Relaxed structures: WMoO4

Biaxial strain was applied to WMoO4 in the (0001) plane. Positive strain is tensile. The atoms and the rest of the lattice relaxed, so that the only stress is the imposed one.

WMoO4 (P-6m2), -1% biaxial strain in the (0001) plane, relaxed in PBE+D3(BJ) (VASP):
{"group": "P-6m2", "cell": {"a": 2.795, "c": 10.034}, "sites": [["Mo", "1a", 0, 0, 0], ["O", "2g", 0, 0, 0.3754], ["O", "2h", "1/3", "2/3", 0.1227], ["W", "1d", "1/3", "2/3", 0.5]]}

WMoO4 (P-6m2), -2% biaxial strain in the (0001) plane, relaxed in PBE+D3(BJ) (VASP):
{"group": "P-6m2", "cell": {"a": 2.767, "c": 10.068}, "sites": [["Mo", "1a", 0, 0, 0], ["O", "2g", 0, 0, 0.375], ["O", "2h", "1/3", "2/3", 0.123], ["W", "1d", "1/3", "2/3", 0.5]]}

WMoO4 (P-6m2), -3% biaxial strain in the (0001) plane, relaxed in PBE+D3(BJ) (VASP):
{"group": "P-6m2", "cell": {"a": 2.738, "c": 10.102}, "sites": [["Mo", "1a", 0, 0, 0], ["O", "2g", 0, 0, 0.3745], ["O", "2h", "1/3", "2/3", 0.1234], ["W", "1d", "1/3", "2/3", 0.5]]}

WMoO4 (P-6m2), -3% biaxial strain in the (0001) plane, other dimensions held, relaxed in PBE+D3(BJ) (VASP):
{"group": "P-6m2", "cell": {"a": 2.738, "c": 10.005}, "sites": [["Mo", "1a", 0, 0, 0], ["O", "2g", 0, 0, 0.3734], ["O", "2h", "1/3", "2/3", 0.1245], ["W", "1d", "1/3", "2/3", 0.5]]}
